Cubic BaSrPdAg from first principles

The starting structure is a calculated one from the Alexandria database (agm001352067).

Structure relaxed by r2SCAN in our DFT code. Relaxed separately: the hybrid HSE06 (our DFT code) and PBEsol (our DFT code).

Computing times, on virtual CPUs of a shared AMD EPYC server
Method | k-points | One run
r2SCAN (our DFT code) | 9×9×9 | 41 s on 1 CPU
PBEsol (our DFT code) | 9×9×9 | 27 s on 1 CPU
MS2 (VASP) | 9×9×9 | not given
MS-PBEl (VASP) | 9×9×9 | not given
HSE06 (our DFT code) | 7×7×7 | 44 s on 4 CPUs
HISS (our DFT code) | 7×7×7 | 39 s on 4 CPUs
One run is the wall time to compute the 4-atom cell from scratch, at fixed geometry with those k-points, plus any analysis of its bands, orbitals and charges, which differs between methods.

The plasma energy is the unscreened one, from the bands' slopes on the Fermi surface, which was sampled on a fine grid of its own, and not on the k-mesh. It is not the plasmon's energy, which is shifted by transitions between bands. Among metals that have been measured, Drude fits to optical data mostly come within 10% of such values for simple and noble metals. They are up to about 40% lower for transition metals and their compounds, and lower still for strongly correlated ones. The resistivity is only the part that phonons cause in a perfect, ordered crystal, by the Boltzmann equation with harmonic phonons and no thermal expansion. In tests, half of 74 compounds measured 1.1 to 2 times r2SCAN's value, or 1.2 to 2.1 times PBEsol's, in part from their defects. A quarter measured more, carbides often several times as much, and a few about a third less than was computed. HSE06 tends to make a metal's bands too wide and its moments too large, so a GGA is often nearer to measurement.

Cubic, F-43m (No. 216), with a = 7.783 Å
Sr 4b (0, 0, 1/2)
Pd 4c (1/4, 1/4, 1/4)
Ag 4d (1/4, 1/4, 3/4)
Ba 4a (0, 0, 0)

At 0 K, r2SCAN finds no imaginary vibration in a supercell of 32 atoms.

Property | r2SCAN | HSE06 | PBEsol
Formation energy (eV/atom) | −0.368 | −0.404 | −0.325
Volume per atom (Å³) | 29.47 | 30.39 | 27.93
Resistivity from phonons at 300 K (mean over directions), in μΩ cm | 28.1 | n/a | 27.3
Drude plasma energy (mean over directions), in eV | 4.14 | n/a | 4.20

It has no band gap in r2SCAN. It has none in HSE06 or HISS either.